Relaxed structures: TiHf2NbO8

One point defect at a time was put into TiHf2NbO8: O vacancy (next to 2 Hf and 1 Ti); O vacancy (next to 2 Hf and 1 Nb); Li interstitial. The perfect cell has 24 atoms. Its lattice was held, and the atoms relaxed.

TiHf2NbO8 (Cmmm), spin-polarized, relaxed in r2SCAN:
{"group": "Cmmm", "cell": {"a": 6.7, "b": 6.784, "c": 6.322}, "sites": [["Hf", "4l", 0, 0.5, 0.2464], ["Nb", "2d", 0, 0, 0.5], ["O", "4g", 0.2023, 0.5, 0], ["O", "4h", 0.201, 0.5, 0.5], ["O", "8n", 0, 0.1935, 0.263], ["Ti", "2a", 0, 0, 0]]}

TiHf2NbO8 (Cmmm), spin-polarized, relaxed in PBEsol:
{"group": "Cmmm", "cell": {"a": 6.714, "b": 6.774, "c": 6.226}, "sites": [["Hf", "4l", 0, 0.5, 0.2461], ["Nb", "2d", 0, 0, 0.5], ["O", "4g", 0.2032, 0.5, 0], ["O", "4h", 0.2011, 0.5, 0.5], ["O", "8n", 0, 0.1915, 0.2513], ["Ti", "2a", 0, 0, 0]]}

A neutral O vacancy (next to 2 Hf and 1 Ti) in TiHf2NbO8 (Cmmm), 24-atom cell, spin-polarized, relaxed in r2SCAN:
{"group": "Imm2", "cell": {"a": 6.784, "b": 12.644, "c": 6.7}, "sites": [["Hf", "4d", 0, 0.1234, 0.5008], ["Hf", "4d", 0, 0.3775, 0.4965], ["Nb", "4d", 0, 0.2492, 0.9988], ["O", "2a", 0, 0, 0.2973], ["O", "2a", 0, 0, 0.7027], ["O", "2b", 0, 0.5, 0.6876], ["O", "4d", 0, 0.2471, 0.2989], ["O", "4d", 0, 0.2512, 0.6993], ["O", "8e", 0.189, 0.3733, 0.0067], ["O", "8e", 0.1944, 0.1325, 0.997], ["Ti", "2a", 0, 0, 0.9982], ["Ti", "2b", 0, 0.5, 0.0141]]}

A neutral O vacancy (next to 2 Hf and 1 Ti) in TiHf2NbO8 (Cmmm), 24-atom cell, spin-polarized, relaxed in PBEsol:
{"group": "Imm2", "cell": {"a": 6.774, "b": 12.452, "c": 6.714}, "sites": [["Hf", "4d", 0, 0.123, 0.5012], ["Hf", "4d", 0, 0.3772, 0.4947], ["Nb", "4d", 0, 0.2483, 0.9984], ["O", "2a", 0, 0, 0.2967], ["O", "2a", 0, 0, 0.7041], ["O", "2b", 0, 0.5, 0.6916], ["O", "4d", 0, 0.2472, 0.2983], ["O", "4d", 0, 0.2525, 0.6991], ["O", "8e", 0.1886, 0.3776, 0.0089], ["O", "8e", 0.1943, 0.1278, 0.9966], ["Ti", "2a", 0, 0, 0.9976], ["Ti", "2b", 0, 0.5, 0.0077]]}

A neutral O vacancy (next to 2 Hf and 1 Nb) in TiHf2NbO8 (Cmmm), 24-atom cell, spin-polarized, relaxed in r2SCAN (doubtful: the cell's symmetry or starting geometry may have kept it from a lower structure):
{"group": "Imm2", "cell": {"a": 6.784, "b": 12.644, "c": 6.7}, "sites": [["Hf", "4d", 0, 0.1276, 0.5014], ["Hf", "4d", 0, 0.3736, 0.4958], ["Nb", "2a", 0, 0, 0.9985], ["Nb", "2b", 0, 0.5, 0.0244], ["O", "2a", 0, 0, 0.2976], ["O", "2a", 0, 0, 0.7015], ["O", "2b", 0, 0.5, 0.6781], ["O", "4d", 0, 0.2459, 0.2961], ["O", "4d", 0, 0.2525, 0.6985], ["O", "8e", 0.1883, 0.3783, 0.0098], ["O", "8e", 0.1913, 0.1315, 0.9947], ["Ti", "4d", 0, 0.2464, 0.9997]]}

A neutral O vacancy (next to 2 Hf and 1 Nb) in TiHf2NbO8 (Cmmm), 24-atom cell, spin-polarized, relaxed in PBEsol:
{"group": "Imm2", "cell": {"a": 6.774, "b": 12.452, "c": 6.714}, "sites": [["Hf", "4d", 0, 0.1273, 0.501], ["Hf", "4d", 0, 0.3744, 0.4948], ["Nb", "2a", 0, 0, 0.9977], ["Nb", "2b", 0, 0.5, 0.0198], ["O", "2a", 0, 0, 0.2972], ["O", "2a", 0, 0, 0.7015], ["O", "2b", 0, 0.5, 0.6855], ["O", "4d", 0, 0.2467, 0.2949], ["O", "4d", 0, 0.2529, 0.6999], ["O", "8e", 0.1891, 0.3783, 0.0099], ["O", "8e", 0.1925, 0.1278, 0.9952], ["Ti", "4d", 0, 0.2464, 0.999]]}

A neutral Li interstitial in TiHf2NbO8 (Cmmm), 24-atom cell, spin-polarized, relaxed in r2SCAN:
{"group": "C2", "cell": {"a": 9.535, "b": 12.644, "c": 6.7, "beta": 134.64}, "sites": [["Hf", "4c", 0.2387, 0.1246, 0.5077], ["Hf", "4c", 0.2416, 0.8721, 0.4979], ["Li", "2b", 0, 0.7021, 0.5], ["Nb", "4c", 0.2427, 0.499, 0.9828], ["O", "4c", 0.0498, 0.3716, 0.8003], ["O", "4c", 0.0523, 0.6296, 0.7913], ["O", "4c", 0.0622, 0.8673, 0.8026], ["O", "4c", 0.0638, 0.1285, 0.8051], ["O", "4c", 0.241, 0, 0.2966], ["O", "4c", 0.2468, 0.4974, 0.29], ["O", "4c", 0.247, 0.2449, 0.2988], ["O", "4c", 0.2498, 0.2525, 0.7013], ["Ti", "4c", 0.2339, 0.2548, 0.9763]]}

A neutral Li interstitial in TiHf2NbO8 (Cmmm), 24-atom cell, spin-polarized, relaxed in PBEsol:
{"group": "C2", "cell": {"a": 9.538, "b": 12.452, "c": 6.714, "beta": 134.75}, "sites": [["Hf", "4c", 0.2352, 0.1247, 0.5089], ["Hf", "4c", 0.2425, 0.8729, 0.5005], ["Li", "2b", 0, 0.6897, 0.5], ["Nb", "4c", 0.242, 0.4977, 0.9802], ["O", "4c", 0.0477, 0.3749, 0.8039], ["O", "4c", 0.0525, 0.6263, 0.7969], ["O", "4c", 0.0602, 0.8735, 0.8002], ["O", "4c", 0.0649, 0.1251, 0.8053], ["O", "4c", 0.2449, 0.0016, 0.3019], ["O", "4c", 0.2469, 0.4972, 0.2884], ["O", "4c", 0.2484, 0.7438, 0.6979], ["O", "4c", 0.2498, 0.2546, 0.7045], ["Ti", "4c", 0.2387, 0.2564, 0.9826]]}
